Relaxed structures: Ni3ZnN

In Ni3ZnN, every Ni atom was replaced by Mn, Fe or Co. Each began in the structure of Ni3ZnN, and the atoms and the lattice relaxed within its symmetry.

Mn3ZnN (Pm-3m), held on the lattice of Ni3ZnN, spin-polarized, relaxed in PBE (VASP):
{"group": "Pm-3m", "cell": {"a": 3.768}, "sites": [["Mn", "3c", 0, 0.5, 0.5], ["N", "1b", 0.5, 0.5, 0.5], ["Zn", "1a", 0, 0, 0]]}
